Relaxed structures: CuMnSnSe4

One point defect at a time was put into CuMnSnSe4: Mn vacancy; Ne interstitial. The perfect cell has 28 atoms. Its lattice was held, and the atoms relaxed.

CuMnSnSe4 (Imma), spin-polarized, relaxed in r2SCAN:
{"group": "Imma", "cell": {"a": 7.597, "b": 7.74, "c": 10.712}, "sites": [["Cu", "4e", 0, 0.25, 0.6359], ["Mn", "4c", 0.25, 0.25, 0.25], ["Se", "8h", 0, 0.0163, 0.2507], ["Se", "8i", 0.2482, 0.25, 0.4928], ["Sn", "4a", 0, 0, 0]]}

A neutral Mn vacancy in CuMnSnSe4 (Imma), 28-atom cell, spin-polarized, relaxed in r2SCAN:
{"group": "P2/m", "cell": {"a": 7.597, "b": 7.74, "c": 10.712, "beta": 90.0}, "sites": [["Cu", "2m", 0.2554, 0, 0.6138], ["Cu", "2n", 0.2235, 0.5, 0.8902], ["Mn", "1a", 0, 0, 0], ["Mn", "1f", 0, 0.5, 0.5], ["Mn", "1h", 0.5, 0.5, 0.5], ["Se", "2m", 0.001, 0, 0.2403], ["Se", "2m", 0.4932, 0, 0.7583], ["Se", "2n", 0.0077, 0.5, 0.2628], ["Se", "2n", 0.489, 0.5, 0.7449], ["Se", "4o", 0.2422, 0.232, 0.9941], ["Se", "4o", 0.2468, 0.2689, 0.4985], ["Sn", "4o", 0.2619, 0.2469, 0.2416]]}

A neutral Mn vacancy in CuMnSnSe4 (Imma), 28-atom cell, spin-polarized, relaxed in PBEsol:
{"group": "P2/m", "cell": {"a": 7.449, "b": 7.563, "c": 10.614, "beta": 90.0}, "sites": [["Cu", "2m", 0.2555, 0, 0.6165], ["Cu", "2n", 0.2186, 0.5, 0.8846], ["Mn", "1a", 0, 0, 0], ["Mn", "1f", 0, 0.5, 0.5], ["Mn", "1h", 0.5, 0.5, 0.5], ["Se", "2m", 0.0027, 0, 0.7667], ["Se", "2m", 0.479, 0, 0.7715], ["Se", "2n", 0.0059, 0.5, 0.2714], ["Se", "2n", 0.4775, 0.5, 0.7349], ["Se", "4o", 0.2397, 0.2281, 0.9887], ["Se", "4o", 0.2478, 0.2732, 0.4999], ["Sn", "4o", 0.2661, 0.2469, 0.2391]]}

A neutral Ne interstitial in CuMnSnSe4 (Imma), 28-atom cell, spin-polarized, relaxed in r2SCAN:
{"group": "P2/m", "cell": {"a": 7.597, "b": 7.74, "c": 10.712, "beta": 90.0}, "sites": [["Cu", "2m", 0.247, 0, 0.6139], ["Cu", "2n", 0.2187, 0.5, 0.881], ["Mn", "1a", 0, 0, 0], ["Mn", "1d", 0.5, 0, 0], ["Mn", "1f", 0, 0.5, 0.5], ["Mn", "1h", 0.5, 0.5, 0.5], ["Ne", "1e", 0.5, 0.5, 0], ["Se", "2m", 0.0005, 0, 0.2434], ["Se", "2m", 0.4945, 0, 0.7574], ["Se", "2n", 0.0085, 0.5, 0.2635], ["Se", "2n", 0.4899, 0.5, 0.736], ["Se", "4o", 0.2391, 0.231, 0.9982], ["Se", "4o", 0.2503, 0.2663, 0.5017], ["Sn", "4o", 0.2557, 0.2483, 0.2509]]}

A neutral Ne interstitial in CuMnSnSe4 (Imma), 28-atom cell, spin-polarized, relaxed in PBEsol:
{"group": "P2/m", "cell": {"a": 7.449, "b": 7.563, "c": 10.614, "beta": 90.0}, "sites": [["Cu", "2m", 0.2419, 0, 0.6198], ["Cu", "2n", 0.218, 0.5, 0.8751], ["Mn", "1a", 0, 0, 0], ["Mn", "1d", 0.5, 0, 0], ["Mn", "1f", 0, 0.5, 0.5], ["Mn", "1h", 0.5, 0.5, 0.5], ["Ne", "1e", 0.5, 0.5, 0], ["Se", "2m", 0.0031, 0, 0.7705], ["Se", "2m", 0.4833, 0, 0.7686], ["Se", "2n", 0.0032, 0.5, 0.2748], ["Se", "2n", 0.4799, 0.5, 0.7279], ["Se", "4o", 0.236, 0.2251, 0.9944], ["Se", "4o", 0.2487, 0.2717, 0.5042], ["Sn", "4o", 0.2581, 0.249, 0.2499]]}
